Relaxed structures: InGa3Sb4

One point defect at a time was put into InGa3Sb4: Sb-on-Ga antisite (site 1 of 3); In vacancy; Sb vacancy (site 1 of 4). The perfect cell has 32 atoms. Its lattice was held, and the atoms relaxed.

A neutral Sb-on-Ga antisite (site 1 of 3) in InGa3Sb4 (Pm), 32-atom cell, spin-polarized, relaxed in r2SCAN:
32
Lattice="-7.2498 0 7.6264 7.2538 0 7.6302 7.2518 8.7868 0.0019" pbc="T T T"
Sb 4.58 4.334 1.247
Ga 0.003 0 1.286
Sb 0.953 2.201 2.434
Ga 3.623 6.548 2.386
Ga 3.614 2.245 2.609
Sb 4.456 6.399 4.884
In 0.001 2.213 5.062
Sb 4.387 2.215 5.141
In 7.253 6.574 5.064
Sb -3.52 0 6.419
Ga 3.583 0 6.39
Ga 3.623 4.4 6.402
Sb 0.904 0 6.491
Sb 0.98 4.399 6.469
Sb 8.232 4.388 6.471
Sb 4.567 0 8.882
Ga 0.003 4.392 8.896
Ga 7.255 4.394 8.898
Sb 4.582 4.453 8.875
Ga 0.017 0 8.98
Sb -2.601 0 9.305
Ga 3.625 2.239 10.014
Sb 0.966 2.217 10.067
Sb 0.955 6.586 10.062
Sb 8.218 6.57 10.069
Ga 3.616 6.542 10.237
Sb 4.458 2.388 12.512
In -0.047 2.243 12.676
In 7.205 6.544 12.678
Sb 4.389 6.572 12.769
Ga 3.625 4.387 14.03
Sb 0.845 0 14.053

A neutral Sb-on-Ga antisite (site 1 of 3) in InGa3Sb4 (Pm), 32-atom cell, spin-polarized, relaxed in PBEsol:
32
Lattice="-7.2149 0 7.5947 7.2172 0 7.5969 7.216 8.7538 0.0011" pbc="T T T"
Ga 0.008 0 1.295
Sb 4.555 4.333 1.255
Sb 0.938 2.196 2.428
Ga 3.597 6.54 2.38
Ga 3.585 2.244 2.583
Sb 4.439 6.369 4.872
In 0.012 2.204 5.047
In 7.228 6.55 5.048
Sb 4.373 2.203 5.103
Sb -3.498 0 6.38
Ga 3.579 0 6.358
Sb 0.971 4.384 6.449
Ga 3.606 4.372 6.383
Sb 8.187 4.37 6.45
Sb 0.908 0 6.46
Sb 4.547 0 8.843
Ga 0.015 0 8.927
Ga 0 4.375 8.868
Sb 4.556 4.421 8.851
Ga 7.216 4.378 8.869
Sb -2.613 0 9.22
Sb 0.952 2.203 10.02
Ga 3.598 2.213 9.976
Sb 0.939 6.557 10.023
Sb 8.168 6.551 10.021
Ga 3.586 6.509 10.179
Sb 4.44 2.385 12.467
In -0.036 2.234 12.62
In 7.18 6.52 12.621
Sb 4.374 6.551 12.699
Sb 0.84 0 14.003
Ga 3.607 4.382 13.979

A neutral In vacancy in InGa3Sb4 (Pm), 32-atom cell, relaxed in r2SCAN:
31
Lattice="-7.2498 0 7.6264 7.2538 0 7.6302 7.2518 8.7868 0.0019" pbc="T T T"
Sb 4.554 4.419 1.277
Ga 7.257 8.733 1.357
Sb 0.944 2.222 2.406
Ga 3.639 2.2 2.496
Ga 3.666 6.59 2.632
In -0.027 2.062 5.094
Sb -2.873 2.201 5.091
Sb 4.379 2.193 5.093
Sb 4.757 6.59 5.076
Ga 3.656 4.486 6.337
Sb 8.14 4.833 6.292
Sb 8.14 8.347 6.292
Ga 3.656 8.694 6.337
Ga 10.793 8.746 6.397
Sb 0.991 4.34 6.508
Ga 7.261 4.456 8.82
Ga 7.261 8.724 8.82
Sb 4.559 4.41 8.888
Sb 4.559 8.77 8.888
Sb 11.808 8.761 8.907
Ga 0.007 4.448 8.984
Sb 0.946 2.171 10.035
Ga 3.641 2.193 10.124
Ga 3.571 6.59 10.136
Sb 8.229 6.59 10.104
Sb 0.885 6.59 10.363
In -0.025 2.331 12.722
Sb 4.456 6.59 12.689
In 7.263 6.59 12.747
Ga 3.544 4.435 14.023
Sb 0.993 0.053 14.136

A neutral In vacancy in InGa3Sb4 (Pm), 32-atom cell, relaxed in PBEsol:
31
Lattice="-7.2149 0 7.5947 7.2172 0 7.5969 7.216 8.7538 0.0011" pbc="T T T"
Sb 4.527 4.406 1.26
Ga 7.224 8.681 1.385
Sb 0.936 2.22 2.392
Ga 3.624 2.195 2.484
Ga 3.664 6.565 2.621
Sb 8.066 6.565 2.859
In -0.016 2.08 5.081
Sb -2.856 2.196 5.071
Sb 4.36 2.181 5.072
Sb 4.807 6.565 5.051
Sb 8.063 4.85 6.202
Sb 8.063 8.281 6.202
Ga 3.656 4.482 6.302
Ga 3.656 8.648 6.302
Ga 10.713 8.709 6.355
Sb 0.994 4.344 6.506
Ga 7.224 4.443 8.752
Ga 7.224 8.687 8.752
Sb 4.531 4.4 8.852
Sb 4.531 8.731 8.852
Sb 11.744 8.725 8.857
Ga 0.009 4.45 8.98
Sb 0.937 2.157 9.988
Sb 8.195 6.565 10.048
Ga 3.625 2.182 10.08
Ga 3.526 6.565 10.096
Sb 4.433 6.565 12.63
In -0.015 2.297 12.677
In 7.232 6.565 12.685
Ga 3.499 4.422 13.95
Sb 0.995 0.033 14.102

A neutral Sb vacancy (site 1 of 4) in InGa3Sb4 (Pm), 32-atom cell, spin-polarized, relaxed in r2SCAN:
31
Lattice="-7.2498 0 7.6264 7.2538 0 7.6302 7.2518 8.7868 0.0019" pbc="T T T"
Ga -0.005 0 0.995
Sb 4.56 4.394 1.288
Sb 0.936 2.153 2.367
Ga 3.616 2.221 2.543
Ga 3.576 6.608 2.451
Sb -2.861 2.262 5.022
In -0.011 2.305 5.037
Sb 4.39 6.525 5.024
In 7.241 6.482 5.039
Sb 4.442 2.165 5.111
Ga -3.085 0 6.345
Sb 0.871 0 6.437
Ga 3.512 0 6.366
Sb 8.163 4.156 6.422
Ga 3.58 4.369 6.421
Sb 0.911 4.631 6.42
Ga 0.024 0 8.925
Sb 4.541 0 8.852
Ga 0.012 4.383 8.915
Sb 4.562 4.393 8.916
Ga 7.264 4.404 8.917
Sb -2.686 0 8.966
Sb 0.938 6.634 9.995
Ga 3.578 2.179 10.079
Sb 0.902 2.174 10.18
Ga 3.618 6.566 10.172
Sb 8.154 6.612 10.182
Sb 4.444 6.622 12.74
In 0.049 1.564 12.929
In 7.301 7.223 12.931
Ga 3.582 4.418 14.049

A neutral Sb vacancy (site 1 of 4) in InGa3Sb4 (Pm), 32-atom cell, spin-polarized, relaxed in PBEsol:
31
Lattice="-7.2149 0 7.5947 7.2172 0 7.5969 7.216 8.7538 0.0011" pbc="T T T"
Ga 0.022 0 0.839
Sb 4.541 4.377 1.285
Sb 0.921 2.116 2.323
Ga 3.559 6.589 2.432
Ga 3.59 2.214 2.532
Sb -2.865 2.259 4.997
In -0.026 2.276 4.991
Sb 4.351 6.495 4.999
In 7.19 6.478 4.992
Sb 4.436 2.15 5.088
Ga -3.095 0 6.321
Ga 3.49 0 6.342
Sb 0.856 0 6.42
Sb 8.118 4.167 6.393
Ga 3.567 4.337 6.394
Sb 0.902 4.587 6.392
Sb 4.539 0 8.803
Sb -2.681 0 8.935
Ga 0.014 0 8.908
Ga 0.019 4.358 8.894
Sb 4.542 4.377 8.881
Ga 7.235 4.396 8.895
Sb 0.922 6.638 9.919
Ga 3.56 2.165 10.028
Ga 3.591 6.539 10.128
Sb 0.891 2.159 10.178
Sb 8.107 6.595 10.179
Sb 4.437 6.604 12.684
In 0.075 1.557 12.942
In 7.291 7.197 12.943
Ga 3.568 4.417 13.989
